Relaxed structures: SnSiGe2

Biaxial strain was applied to SnSiGe2 in the (0001) plane. Positive strain is tensile. The atoms and the rest of the lattice relaxed, so that the only stress is the imposed one.

SnSiGe2 (P3m1), -2% biaxial strain in the (0001) plane, relaxed in PBE (GPAW):
{"group": "P3m1", "cell": {"a": 4.075, "c": 6.951}, "sites": [["Ge", "1c", "2/3", "1/3", 0.0811], ["Ge", "1c", "2/3", "1/3", 0.4401], ["Si", "1a", 0, 0, 0.5506], ["Sn", "1a", 0, 0, 0.9282]]}

SnSiGe2 (P3m1), -1% biaxial strain in the (0001) plane, relaxed in PBE (GPAW):
{"group": "P3m1", "cell": {"a": 4.117, "c": 6.921}, "sites": [["Ge", "1c", "2/3", "1/3", 0.0796], ["Ge", "1c", "2/3", "1/3", 0.4408], ["Si", "1a", 0, 0, 0.5499], ["Sn", "1a", 0, 0, 0.9297]]}

SnSiGe2 (P3m1), +1% biaxial strain in the (0001) plane, relaxed in PBE (GPAW):
{"group": "P3m1", "cell": {"a": 4.2, "c": 6.874}, "sites": [["Ge", "1c", "2/3", "1/3", 0.0767], ["Ge", "1c", "2/3", "1/3", 0.4416], ["Si", "1a", 0, 0, 0.5491], ["Sn", "1a", 0, 0, 0.9326]]}

SnSiGe2 (P3m1), +2% biaxial strain in the (0001) plane, relaxed in PBE (GPAW):
{"group": "P3m1", "cell": {"a": 4.242, "c": 6.854}, "sites": [["Ge", "1c", "2/3", "1/3", 0.0754], ["Ge", "1c", "2/3", "1/3", 0.442], ["Si", "1a", 0, 0, 0.5487], ["Sn", "1a", 0, 0, 0.9338]]}

SnSiGe2 (P3m1), +2% biaxial strain in the (0001) plane, other dimensions held, relaxed in PBE (GPAW):
{"group": "P3m1", "cell": {"a": 4.242, "c": 6.896}, "sites": [["Ge", "1c", "2/3", "1/3", 0.0758], ["Ge", "1c", "2/3", "1/3", 0.4416], ["Si", "1a", 0, 0, 0.5491], ["Sn", "1a", 0, 0, 0.9335]]}
